Relaxed structures: Al4CN2O

In Al4CN2O, one C atom in 5 was replaced by Si or P. All runs used one cell of 40 atoms, in which the atoms and the lattice relaxed.

Al4CN2O (I-42m), relaxed in r2SCAN+D3(BJ)-ATM:
{"group": "I-42m", "cell": {"a": 4.38, "c": 8.941}, "sites": [["Al", "8i", 0.2442, 0.2442, 0.8723], ["C", "2a", 0, 0, 0], ["N", "4d", 0, 0.5, 0.25], ["O", "2b", 0, 0, 0.5]]}

Si substituting for C in Al4CN2O (I-42m), 1 in 5, relaxed in r2SCAN:
{"group": "I-4", "cell": {"a": 9.936, "c": 9.083}, "sites": [["Al", "8g", 0.0422, 0.6483, 0.3776], ["Al", "8g", 0.0521, 0.1546, 0.6252], ["Al", "8g", 0.0546, 0.6493, 0.8696], ["Al", "8g", 0.0577, 0.1679, 0.1502], ["Al", "8g", 0.2444, 0.7524, 0.1226], ["C", "8g", 0.1044, 0.3015, 0.501], ["N", "2c", 0, 0.5, 0.25], ["N", "2d", 0, 0.5, 0.75], ["N", "8g", 0.101, 0.7946, 0.2593], ["N", "8g", 0.1028, 0.7936, 0.739], ["O", "2b", 0, 0, 0.5], ["O", "8g", 0.0995, 0.3073, 0.0022], ["Si", "2a", 0, 0, 0]]}

Si substituting for C in Al4CN2O (I-42m), 1 in 5, relaxed in PBEsol:
{"group": "I-4", "cell": {"a": 9.948, "c": 9.096}, "sites": [["Al", "8g", 0.0422, 0.6481, 0.3777], ["Al", "8g", 0.0519, 0.1543, 0.6252], ["Al", "8g", 0.0544, 0.6495, 0.8695], ["Al", "8g", 0.0582, 0.1687, 0.1506], ["Al", "8g", 0.2441, 0.7531, 0.1224], ["C", "8g", 0.1046, 0.3013, 0.501], ["N", "2c", 0, 0.5, 0.25], ["N", "2d", 0, 0.5, 0.75], ["N", "8g", 0.1011, 0.7946, 0.2595], ["N", "8g", 0.1028, 0.7933, 0.7386], ["O", "2b", 0, 0, 0.5], ["O", "8g", 0.0991, 0.3074, 0.002], ["Si", "2a", 0, 0, 0]]}

Si substituting for C in Al4CN2O (I-42m), 1 in 5, relaxed in r2SCAN+D3(BJ)-ATM:
{"group": "I-4", "cell": {"a": 9.911, "c": 9.062}, "sites": [["Al", "8g", 0.0422, 0.6482, 0.3777], ["Al", "8g", 0.0521, 0.1545, 0.6251], ["Al", "8g", 0.0545, 0.6494, 0.8696], ["Al", "8g", 0.0578, 0.168, 0.1502], ["Al", "8g", 0.2444, 0.7526, 0.1226], ["C", "8g", 0.1045, 0.3015, 0.501], ["N", "2c", 0, 0.5, 0.25], ["N", "2d", 0, 0.5, 0.75], ["N", "8g", 0.101, 0.7946, 0.2594], ["N", "8g", 0.1027, 0.7935, 0.7389], ["O", "2b", 0, 0, 0.5], ["O", "8g", 0.0994, 0.3073, 0.0021], ["Si", "2a", 0, 0, 0]]}

Si substituting for C in Al4CN2O (I-42m), 1 in 5, relaxed in HSE06:
{"group": "I-4", "cell": {"a": 9.923, "c": 9.074}, "sites": [["Al", "8g", 0.0423, 0.6482, 0.3777], ["Al", "8g", 0.052, 0.1544, 0.6252], ["Al", "8g", 0.0546, 0.6494, 0.8695], ["Al", "8g", 0.0579, 0.1683, 0.1503], ["Al", "8g", 0.2443, 0.7527, 0.1225], ["C", "8g", 0.1045, 0.3014, 0.501], ["N", "2c", 0, 0.5, 0.25], ["N", "2d", 0, 0.5, 0.75], ["N", "8g", 0.1009, 0.7946, 0.2593], ["N", "8g", 0.1029, 0.7935, 0.7389], ["O", "2b", 0, 0, 0.5], ["O", "8g", 0.0994, 0.3073, 0.0022], ["Si", "2a", 0, 0, 0]]}

P substituting for C in Al4CN2O (I-42m), 1 in 5, spin-polarized, relaxed in r2SCAN:
{"group": "I-4", "cell": {"a": 9.917, "c": 9.046}, "sites": [["Al", "8g", 0.0431, 0.6495, 0.3741], ["Al", "8g", 0.0517, 0.1544, 0.6266], ["Al", "8g", 0.0549, 0.6481, 0.8693], ["Al", "8g", 0.0573, 0.1691, 0.1485], ["Al", "8g", 0.2467, 0.7494, 0.1258], ["C", "8g", 0.1027, 0.3007, 0.5005], ["N", "2c", 0, 0.5, 0.25], ["N", "2d", 0, 0.5, 0.75], ["N", "8g", 0.1009, 0.796, 0.744], ["N", "8g", 0.1012, 0.7976, 0.2552], ["O", "2b", 0, 0, 0.5], ["O", "8g", 0.0998, 0.3036, 0.0017], ["P", "2a", 0, 0, 0]]}

P substituting for C in Al4CN2O (I-42m), 1 in 5, spin-polarized, relaxed in PBEsol:
{"group": "I-4", "cell": {"a": 9.918, "c": 9.08}, "sites": [["Al", "8g", 0.0432, 0.6493, 0.3744], ["Al", "8g", 0.0516, 0.1539, 0.6266], ["Al", "8g", 0.0547, 0.6483, 0.8692], ["Al", "8g", 0.0574, 0.1694, 0.1488], ["Al", "8g", 0.2467, 0.7501, 0.1257], ["C", "8g", 0.1029, 0.3006, 0.5005], ["N", "2c", 0, 0.5, 0.25], ["N", "2d", 0, 0.5, 0.75], ["N", "8g", 0.1009, 0.7959, 0.7437], ["N", "8g", 0.1014, 0.7974, 0.2554], ["O", "2b", 0, 0, 0.5], ["O", "8g", 0.0995, 0.3037, 0.0015], ["P", "2a", 0, 0, 0]]}

P substituting for C in Al4CN2O (I-42m), 1 in 5, spin-polarized, relaxed in r2SCAN+D3(BJ)-ATM:
{"group": "I-4", "cell": {"a": 9.893, "c": 9.025}, "sites": [["Al", "8g", 0.0431, 0.6495, 0.3742], ["Al", "8g", 0.0517, 0.1543, 0.6265], ["Al", "8g", 0.0548, 0.6482, 0.8694], ["Al", "8g", 0.0573, 0.1692, 0.1486], ["Al", "8g", 0.2467, 0.7495, 0.1258], ["C", "8g", 0.1028, 0.3007, 0.5005], ["N", "2c", 0, 0.5, 0.25], ["N", "2d", 0, 0.5, 0.75], ["N", "8g", 0.1009, 0.796, 0.744], ["N", "8g", 0.1013, 0.7976, 0.2552], ["O", "2b", 0, 0, 0.5], ["O", "8g", 0.0997, 0.3037, 0.0015], ["P", "2a", 0, 0, 0]]}
